Relaxed structures: TiHfCN

Biaxial strain was applied to TiHfCN in the (001) plane. Positive strain is tensile. Indices refer to the conventional cell of the ordered crystal (P4/mmm). The atoms and the rest of the lattice relaxed, so that the only stress is the imposed one.

TiHfCN (P4/mmm), -2% biaxial strain in the (001) plane, relaxed in PBEsol (VASP):
{"group": "P4/mmm", "cell": {"a": 3.045, "c": 4.49}, "sites": [["C", "1b", 0, 0, 0.5], ["Hf", "1a", 0, 0, 0], ["N", "1c", 0.5, 0.5, 0], ["Ti", "1d", 0.5, 0.5, 0.5]]}

TiHfCN (P4/mmm), -1% biaxial strain in the (001) plane, relaxed in PBEsol (VASP):
{"group": "P4/mmm", "cell": {"a": 3.076, "c": 4.472}, "sites": [["C", "1b", 0, 0, 0.5], ["Hf", "1a", 0, 0, 0], ["N", "1c", 0.5, 0.5, 0], ["Ti", "1d", 0.5, 0.5, 0.5]]}

TiHfCN (P4/mmm), +1% biaxial strain in the (001) plane, relaxed in PBEsol (VASP):
{"group": "P4/mmm", "cell": {"a": 3.138, "c": 4.438}, "sites": [["C", "1b", 0, 0, 0.5], ["Hf", "1a", 0, 0, 0], ["N", "1c", 0.5, 0.5, 0], ["Ti", "1d", 0.5, 0.5, 0.5]]}

TiHfCN (P4/mmm), +2% biaxial strain in the (001) plane, relaxed in PBEsol (VASP):
{"group": "P4/mmm", "cell": {"a": 3.169, "c": 4.42}, "sites": [["C", "1b", 0, 0, 0.5], ["Hf", "1a", 0, 0, 0], ["N", "1c", 0.5, 0.5, 0], ["Ti", "1d", 0.5, 0.5, 0.5]]}

TiHfCN (P4/mmm), +2% biaxial strain in the (001) plane, other dimensions held, relaxed in PBEsol (VASP):
{"group": "P4/mmm", "cell": {"a": 3.169, "c": 4.455}, "sites": [["C", "1b", 0, 0, 0.5], ["Hf", "1a", 0, 0, 0], ["N", "1c", 0.5, 0.5, 0], ["Ti", "1d", 0.5, 0.5, 0.5]]}
